Crystal record: GdOsB4 (Pbam)

The starting structure is Materials Project mp-1191685.

Method
VASP relaxed the atoms and the lattice in PBE+U, with PBE PAW potentials (B, Gd, Os), a 520 eV cutoff, Gaussian smearing of 0.1 eV, U = 6 eV on Gd f and 5×2×8 k-points along the computed cell's own vectors. The spins are collinear and spin–orbit coupling is left out, so no moment has an orbital part. An atom's moment is the part within a sphere round it, so the atoms' moments needn't add up to the cell's. In a test, a search of spin orders like the one below ended with antiparallel spins for three in four known antiferromagnets, and with parallel ones for seven in eight ferromagnets.

Computing times, on virtual CPUs of a shared server
Method | k-points | Work | Runs | Total CPU time
PBE+U (VASP) | 5×2×8 | 1 cell of 24 atoms, relaxed | 4 | 10 h
A total includes any relaxation, mostly from another method's geometry, and further runs for band edges, spin states, other properties or references, whose cells and meshes can differ.

The PBE+U formation energy is against the pure elements, each relaxed by the same method, and has no fitted corrections. In a test on known compounds, such values lay typically 0.05 eV per atom from measured enthalpies, and over 0.18 in one case of ten. It doesn't show whether the crystal is stable against other compounds.

Structure
The crystal is orthorhombic (Pbam). Its 24-atom cell in POSCAR format:
GdOsB4
1.0
6.0032 0 0
0 11.6243 0
0 0 3.5926
B Gd Os
16 4 4
Direct
0.7868 0.1854 0.5
0.2132 0.8146 0.5
0.2868 0.3146 0.5
0.7132 0.6854 0.5
0.8624 0.0301 0.5
0.1376 0.9699 0.5
0.3624 0.4699 0.5
0.6376 0.5301 0.5
0.8882 0.4538 0.5
0.1118 0.5462 0.5
0.3882 0.0462 0.5
0.6118 0.9538 0.5
0.975 0.3093 0.5
0.025 0.6907 0.5
0.475 0.1907 0.5
0.525 0.8093 0.5
0.6279 0.35 0
0.3721 0.65 0
0.1279 0.15 0
0.8721 0.85 0
0.6401 0.093 0
0.3599 0.907 0
0.1401 0.407 0
0.8599 0.593 0

Spin moments in μB, in the same order of atoms:
PBE+U: −0.01 −0.01 −0.01 −0.01 −0.02 −0.02 −0.02 −0.02 −0.01 −0.01 −0.01 −0.01 −0.02 −0.02 −0.02 −0.02 6.86 6.86 6.86 6.86 −0.04 −0.04 −0.04 −0.04

Results
Net spin moment of the 24-atom cell: PBE+U gives 28.02 μB
Formation energy: PBE+U gives −0.529 eV/atom
Volume: PBE+U gives 10.45 Å³ per atom

In PBE+U the state given has parallel spins, and no gap or one of under 0.1 eV. Its spins started with sizes of 7 μB on Gd. The crystal was first relaxed from a start with parallel spins, and two other patterns of signs were then tried at that geometry. The first state is the one given. The nearest other had antiparallel spins that cancel, and lay within 1 meV per atom of Gd of it, above or below. So small a difference leaves the true order open. The relaxation kept the symmetry of the atoms and their starting spins. Any distortions of under 0.02 Å were then averaged out.